Relaxed structures: Cr6FeCo5

In Cr6FeCo5, every Co atom was replaced by Ni, Pd or Pt. Each began in the structure of Cr6FeCo5, and the atoms and the lattice relaxed within its symmetry.

Cr6FePt5 (Immm), held on the lattice of Cr6FeCo5, spin-polarized, relaxed in PBEsol (VASP):
{"group": "Immm", "cell": {"a": 3.965, "b": 5.602, "c": 11.9}, "sites": [["Cr", "4g", 0, 0.1883, 0], ["Cr", "8l", 0, 0.2974, 0.3495], ["Fe", "2b", 0, 0.5, 0.5], ["Pt", "2c", 0, 0, 0.5], ["Pt", "4i", 0, 0, 0.2035], ["Pt", "4j", 0, 0.5, 0.1508]]}
